Relaxed structures: Sc4O4I3Br

In Sc4O4I3Br, every Sc atom was replaced by Al, Y or In. Each began in the structure of Sc4O4I3Br, and the atoms and the lattice relaxed within its symmetry.

Sc4O4I3Br (Cm), relaxed in BEEF-vdW (VASP):
{"group": "Cm", "cell": {"a": 19.844, "b": 3.901, "c": 7.253, "beta": 91.88}, "sites": [["Br", "2a", 0.0975, 0, 0.8565], ["I", "2a", 0.1017, 0.5, 0.362], ["I", "2a", 0.396, 0, 0.639], ["I", "2a", 0.4127, 0.5, 0.145], ["O", "2a", 0.2429, 0.5, 0.1191], ["O", "2a", 0.2436, 0.5, 0.629], ["O", "2a", 0.2534, 0, 0.3711], ["O", "2a", 0.2562, 0, 0.8799], ["Sc", "2a", 0.1992, 0, 0.1181], ["Sc", "2a", 0.201, 0, 0.6226], ["Sc", "2a", 0.2962, 0.5, 0.3788], ["Sc", "2a", 0.2996, 0.5, 0.8788]]}

Sc4O4I3Br (Cm), relaxed in LDA (CP2K):
{"group": "Cm", "cell": {"a": 18.6, "b": 3.775, "c": 7.043, "beta": 92.36}, "sites": [["Br", "2a", 0.0901, 0, 0.8543], ["I", "2a", 0.097, 0.5, 0.3598], ["I", "2a", 0.4007, 0, 0.6411], ["I", "2a", 0.4206, 0.5, 0.147], ["O", "2a", 0.243, 0.5, 0.6282], ["O", "2a", 0.2433, 0.5, 0.12], ["O", "2a", 0.2539, 0, 0.372], ["O", "2a", 0.2556, 0, 0.879], ["Sc", "2a", 0.1968, 0, 0.118], ["Sc", "2a", 0.1977, 0, 0.6198], ["Sc", "2a", 0.2995, 0.5, 0.3818], ["Sc", "2a", 0.3018, 0.5, 0.879]]}

Al4O4I3Br (Cm), unstable to distortion according to a learned potential, relaxed in rVV10 (our DFT code):
{"group": "Cm", "cell": {"a": 18.857, "b": 3.724, "c": 6.717, "beta": 95.25}, "sites": [["Al", "2a", 0.1925, 0, 0.0919], ["Al", "2a", 0.2236, 0, 0.6402], ["Al", "2a", 0.2729, 0.5, 0.3612], ["Al", "2a", 0.307, 0.5, 0.9044], ["Br", "2a", 0.1093, 0, 0.7598], ["I", "2a", 0.0849, 0.5, 0.2497], ["I", "2a", 0.399, 0.5, 0.2476], ["I", "2a", 0.4157, 0, 0.7463], ["O", "2a", 0.2311, 0.5, 0.0995], ["O", "2a", 0.2436, 0, 0.3703], ["O", "2a", 0.2523, 0.5, 0.6309], ["O", "2a", 0.2678, 0, 0.8982]]}

Al4O4I3Br (Cm), unstable to distortion according to a learned potential, relaxed in BEEF-vdW (VASP):
{"group": "Cm", "cell": {"a": 19.607, "b": 3.722, "c": 6.75, "beta": 92.97}, "sites": [["Al", "2a", 0.1952, 0, 0.0996], ["Al", "2a", 0.2285, 0, 0.6409], ["Al", "2a", 0.2741, 0.5, 0.3558], ["Al", "2a", 0.3055, 0.5, 0.9019], ["Br", "2a", 0.384, 0.5, 0.2301], ["I", "2a", 0.0922, 0.5, 0.2653], ["I", "2a", 0.1075, 0, 0.7663], ["I", "2a", 0.4085, 0, 0.7437], ["O", "2a", 0.2335, 0.5, 0.1023], ["O", "2a", 0.2471, 0, 0.3692], ["O", "2a", 0.2565, 0.5, 0.6277], ["O", "2a", 0.2674, 0, 0.8971]]}

Al4O4I3Br (Cm), unstable to distortion according to a learned potential, relaxed in HSE06+D3(BJ) (our DFT code):
{"group": "Cm", "cell": {"a": 18.416, "b": 3.652, "c": 6.564, "beta": 98.11}, "sites": [["Al", "2a", 0.1928, 0, 0.0846], ["Al", "2a", 0.2233, 0, 0.6362], ["Al", "2a", 0.273, 0.5, 0.3636], ["Al", "2a", 0.307, 0.5, 0.9101], ["Br", "2a", 0.1082, 0, 0.7498], ["I", "2a", 0.0869, 0.5, 0.2415], ["I", "2a", 0.4004, 0.5, 0.2608], ["I", "2a", 0.4134, 0, 0.7574], ["O", "2a", 0.2304, 0.5, 0.094], ["O", "2a", 0.2449, 0, 0.3681], ["O", "2a", 0.2511, 0.5, 0.6315], ["O", "2a", 0.2685, 0, 0.9023]]}

Al4O4I3Br (Cm), unstable to distortion according to a learned potential, relaxed in LDA (CP2K):
{"group": "Cm", "cell": {"a": 18.525, "b": 3.659, "c": 6.581, "beta": 96.32}, "sites": [["Al", "2a", 0.1924, 0, 0.0934], ["Al", "2a", 0.2281, 0, 0.6394], ["Al", "2a", 0.2755, 0.5, 0.3606], ["Al", "2a", 0.3077, 0.5, 0.9122], ["Br", "2a", 0.3901, 0.5, 0.2415], ["I", "2a", 0.0871, 0.5, 0.252], ["I", "2a", 0.1012, 0, 0.7478], ["I", "2a", 0.4127, 0, 0.7492], ["O", "2a", 0.2316, 0.5, 0.099], ["O", "2a", 0.2484, 0, 0.3687], ["O", "2a", 0.2557, 0.5, 0.6315], ["O", "2a", 0.2694, 0, 0.9047]]}

Y4O4I3Br (Cm), relaxed in r2SCAN+D3(BJ) (our DFT code):
{"group": "Cm", "cell": {"a": 19.533, "b": 4.026, "c": 7.675, "beta": 92.72}, "sites": [["Br", "2a", 0.0855, 0, 0.8516], ["I", "2a", 0.0967, 0.5, 0.3586], ["I", "2a", 0.4015, 0, 0.6425], ["I", "2a", 0.4251, 0.5, 0.1496], ["O", "2a", 0.2439, 0.5, 0.6281], ["O", "2a", 0.2447, 0.5, 0.1204], ["O", "2a", 0.2531, 0, 0.372], ["O", "2a", 0.2539, 0, 0.8786], ["Y", "2a", 0.1933, 0, 0.1173], ["Y", "2a", 0.1942, 0, 0.6185], ["Y", "2a", 0.3028, 0.5, 0.3829], ["Y", "2a", 0.305, 0.5, 0.8801]]}

Y4O4I3Br (Cm), relaxed in rVV10 (our DFT code):
{"group": "Cm", "cell": {"a": 19.395, "b": 4.061, "c": 7.747, "beta": 92.68}, "sites": [["Br", "2a", 0.0825, 0, 0.8514], ["I", "2a", 0.0936, 0.5, 0.3599], ["I", "2a", 0.405, 0, 0.6423], ["I", "2a", 0.4278, 0.5, 0.1491], ["O", "2a", 0.2438, 0.5, 0.6278], ["O", "2a", 0.2443, 0.5, 0.1205], ["O", "2a", 0.2533, 0, 0.3721], ["O", "2a", 0.2542, 0, 0.8784], ["Y", "2a", 0.1923, 0, 0.1173], ["Y", "2a", 0.1932, 0, 0.6184], ["Y", "2a", 0.304, 0.5, 0.3828], ["Y", "2a", 0.306, 0.5, 0.8799]]}

Y4O4I3Br (Cm), relaxed in BEEF-vdW (VASP):
{"group": "Cm", "cell": {"a": 20.338, "b": 4.086, "c": 7.769, "beta": 92.39}, "sites": [["Br", "2a", 0.091, 0, 0.8539], ["I", "2a", 0.1006, 0.5, 0.3603], ["I", "2a", 0.3974, 0, 0.6404], ["I", "2a", 0.4193, 0.5, 0.1475], ["O", "2a", 0.2442, 0.5, 0.6284], ["O", "2a", 0.2445, 0.5, 0.1201], ["O", "2a", 0.253, 0, 0.3717], ["O", "2a", 0.2543, 0, 0.8789], ["Y", "2a", 0.1953, 0, 0.1177], ["Y", "2a", 0.1966, 0, 0.6199], ["Y", "2a", 0.3007, 0.5, 0.3813], ["Y", "2a", 0.3032, 0.5, 0.8797]]}

Y4O4I3Br (Cm), relaxed in HSE06+D3(BJ) (our DFT code):
{"group": "Cm", "cell": {"a": 19.024, "b": 3.984, "c": 7.609, "beta": 92.8}, "sites": [["Br", "2a", 0.0818, 0, 0.8504], ["I", "2a", 0.0938, 0.5, 0.3594], ["I", "2a", 0.405, 0, 0.6428], ["I", "2a", 0.4285, 0.5, 0.1501], ["O", "2a", 0.2439, 0.5, 0.6278], ["O", "2a", 0.2446, 0.5, 0.1206], ["O", "2a", 0.2533, 0, 0.3721], ["O", "2a", 0.2539, 0, 0.8783], ["Y", "2a", 0.192, 0, 0.1172], ["Y", "2a", 0.1928, 0, 0.6178], ["Y", "2a", 0.3043, 0.5, 0.3834], ["Y", "2a", 0.3063, 0.5, 0.88]]}

Y4O4I3Br (Cm), relaxed in LDA (CP2K):
{"group": "Cm", "cell": {"a": 19.086, "b": 3.95, "c": 7.547, "beta": 92.84}, "sites": [["Br", "2a", 0.0834, 0, 0.8509], ["I", "2a", 0.0956, 0.5, 0.3576], ["I", "2a", 0.4026, 0, 0.6435], ["I", "2a", 0.4272, 0.5, 0.1502], ["O", "2a", 0.2441, 0.5, 0.6276], ["O", "2a", 0.2451, 0.5, 0.1209], ["O", "2a", 0.253, 0, 0.3724], ["O", "2a", 0.2534, 0, 0.8781], ["Y", "2a", 0.1925, 0, 0.1172], ["Y", "2a", 0.1932, 0, 0.6178], ["Y", "2a", 0.304, 0.5, 0.3835], ["Y", "2a", 0.3058, 0.5, 0.8803]]}

In4O4I3Br (Cm), unstable to distortion according to a learned potential, relaxed in rVV10 (our DFT code):
{"group": "Cm", "cell": {"a": 18.926, "b": 4.055, "c": 7.482, "beta": 94.55}, "sites": [["Br", "2a", 0.0865, 0, 0.8576], ["I", "2a", 0.0896, 0.5, 0.377], ["I", "2a", 0.4093, 0, 0.641], ["I", "2a", 0.4213, 0.5, 0.152], ["In", "2a", 0.193, 0, 0.6115], ["In", "2a", 0.1949, 0, 0.1079], ["In", "2a", 0.3036, 0.5, 0.3851], ["In", "2a", 0.306, 0.5, 0.8812], ["O", "2a", 0.2372, 0.5, 0.1162], ["O", "2a", 0.2426, 0.5, 0.6253], ["O", "2a", 0.255, 0, 0.3694], ["O", "2a", 0.2609, 0, 0.8759]]}

In4O4I3Br (Cm), unstable to distortion according to a learned potential, relaxed in r2SCAN+D3(BJ)-ATM (our DFT code):
{"group": "Cm", "cell": {"a": 19.115, "b": 3.995, "c": 7.346, "beta": 93.88}, "sites": [["Br", "2a", 0.0925, 0, 0.8548], ["I", "2a", 0.0943, 0.5, 0.3729], ["I", "2a", 0.4044, 0, 0.6415], ["I", "2a", 0.4159, 0.5, 0.1533], ["In", "2a", 0.1959, 0, 0.6147], ["In", "2a", 0.1961, 0, 0.1098], ["In", "2a", 0.3006, 0.5, 0.3828], ["In", "2a", 0.3046, 0.5, 0.8807], ["O", "2a", 0.2372, 0.5, 0.1158], ["O", "2a", 0.2428, 0.5, 0.6264], ["O", "2a", 0.2545, 0, 0.3698], ["O", "2a", 0.2612, 0, 0.8774]]}

In4O4I3Br (Cm), unstable to distortion according to a learned potential, relaxed in HSE06+D3(BJ) (our DFT code):
{"group": "Cm", "cell": {"a": 18.529, "b": 3.954, "c": 7.275, "beta": 93.47}, "sites": [["Br", "2a", 0.4118, 0.5, 0.1456], ["I", "2a", 0.0801, 0, 0.8473], ["I", "2a", 0.092, 0.5, 0.3575], ["I", "2a", 0.4087, 0, 0.6289], ["In", "2a", 0.1934, 0, 0.1198], ["In", "2a", 0.198, 0, 0.6185], ["In", "2a", 0.3053, 0.5, 0.3838], ["In", "2a", 0.3062, 0.5, 0.8888], ["O", "2a", 0.2386, 0.5, 0.1222], ["O", "2a", 0.2451, 0.5, 0.63], ["O", "2a", 0.2575, 0, 0.3735], ["O", "2a", 0.2634, 0, 0.8841]]}

In4O4I3Br (Cm), unstable to distortion according to a learned potential, relaxed in LDA (CP2K):
{"group": "Cm", "cell": {"a": 18.574, "b": 3.965, "c": 7.301, "beta": 93.6}, "sites": [["Br", "2a", 0.088, 0, 0.8549], ["I", "2a", 0.0919, 0.5, 0.3709], ["I", "2a", 0.4066, 0, 0.6389], ["I", "2a", 0.4208, 0.5, 0.1504], ["In", "2a", 0.1937, 0, 0.1121], ["In", "2a", 0.1937, 0, 0.6155], ["In", "2a", 0.3033, 0.5, 0.3837], ["In", "2a", 0.3065, 0.5, 0.8807], ["O", "2a", 0.2377, 0.5, 0.1174], ["O", "2a", 0.2421, 0.5, 0.6269], ["O", "2a", 0.255, 0, 0.3708], ["O", "2a", 0.2607, 0, 0.8778]]}

Al4O4I3Br (Cm), held on the lattice of Sc4O4I3Br, relaxed in r2SCAN+D3(BJ) (our DFT code):
{"group": "Cm", "cell": {"a": 18.973, "b": 3.836, "c": 7.143, "beta": 92.3}, "sites": [["Al", "2a", 0.2074, 0, 0.1203], ["Al", "2a", 0.2127, 0, 0.6245], ["Al", "2a", 0.2863, 0.5, 0.3758], ["Al", "2a", 0.2902, 0.5, 0.8811], ["Br", "2a", 0.0942, 0, 0.6054], ["I", "2a", 0.1035, 0.5, 0.1261], ["I", "2a", 0.3934, 0, 0.8745], ["I", "2a", 0.4167, 0.5, 0.3905], ["O", "2a", 0.2351, 0, 0.8775], ["O", "2a", 0.2466, 0, 0.3739], ["O", "2a", 0.2517, 0.5, 0.6268], ["O", "2a", 0.2621, 0.5, 0.1236]]}

Al4O4I3Br (Cm), held on the lattice of Sc4O4I3Br, relaxed in rVV10 (our DFT code):
{"group": "Cm", "cell": {"a": 18.903, "b": 3.876, "c": 7.218, "beta": 92.26}, "sites": [["Al", "2a", 0.2081, 0, 0.1184], ["Al", "2a", 0.2125, 0, 0.6247], ["Al", "2a", 0.2886, 0.5, 0.3751], ["Al", "2a", 0.2943, 0.5, 0.8805], ["Br", "2a", 0.409, 0.5, 0.3911], ["I", "2a", 0.0802, 0, 0.6119], ["I", "2a", 0.1028, 0.5, 0.1261], ["I", "2a", 0.4002, 0, 0.8737], ["O", "2a", 0.2381, 0, 0.8767], ["O", "2a", 0.2478, 0, 0.3731], ["O", "2a", 0.254, 0.5, 0.6263], ["O", "2a", 0.2645, 0.5, 0.1224]]}

Al4O4I3Br (Cm), held on the lattice of Sc4O4I3Br, relaxed in BEEF-vdW (VASP):
{"group": "Cm", "cell": {"a": 19.847, "b": 3.901, "c": 7.253, "beta": 91.84}, "sites": [["Al", "2a", 0.2105, 0, 0.1192], ["Al", "2a", 0.214, 0, 0.6251], ["Al", "2a", 0.287, 0.5, 0.3747], ["Al", "2a", 0.2918, 0.5, 0.8797], ["Br", "2a", 0.4015, 0.5, 0.395], ["I", "2a", 0.088, 0, 0.6086], ["I", "2a", 0.1112, 0.5, 0.1247], ["I", "2a", 0.3917, 0, 0.8747], ["O", "2a", 0.2376, 0, 0.8765], ["O", "2a", 0.248, 0, 0.373], ["O", "2a", 0.2537, 0.5, 0.6262], ["O", "2a", 0.2649, 0.5, 0.1227]]}

Al4O4I3Br (Cm), held on the lattice of Sc4O4I3Br, relaxed in HSE06+D3(BJ) (our DFT code):
{"group": "Cm", "cell": {"a": 18.525, "b": 3.799, "c": 7.082, "beta": 92.44}, "sites": [["Al", "2a", 0.2063, 0, 0.1201], ["Al", "2a", 0.2122, 0, 0.6244], ["Al", "2a", 0.2867, 0.5, 0.3759], ["Al", "2a", 0.2914, 0.5, 0.881], ["Br", "2a", 0.0913, 0, 0.6094], ["I", "2a", 0.1009, 0.5, 0.1284], ["I", "2a", 0.3963, 0, 0.8716], ["I", "2a", 0.4193, 0.5, 0.3876], ["O", "2a", 0.2354, 0, 0.8778], ["O", "2a", 0.2466, 0, 0.374], ["O", "2a", 0.2516, 0.5, 0.6265], ["O", "2a", 0.262, 0.5, 0.1232]]}

Al4O4I3Br (Cm), held on the lattice of Sc4O4I3Br, relaxed in LDA (CP2K):
{"group": "Cm", "cell": {"a": 18.601, "b": 3.775, "c": 7.042, "beta": 92.35}, "sites": [["Al", "2a", 0.2059, 0, 0.1206], ["Al", "2a", 0.2116, 0, 0.6239], ["Al", "2a", 0.2877, 0.5, 0.3765], ["Al", "2a", 0.2916, 0.5, 0.8811], ["Br", "2a", 0.0912, 0, 0.6082], ["I", "2a", 0.1005, 0.5, 0.1286], ["I", "2a", 0.3962, 0, 0.8714], ["I", "2a", 0.4198, 0.5, 0.3875], ["O", "2a", 0.2359, 0, 0.8773], ["O", "2a", 0.2468, 0, 0.3746], ["O", "2a", 0.2516, 0.5, 0.6262], ["O", "2a", 0.2612, 0.5, 0.124]]}
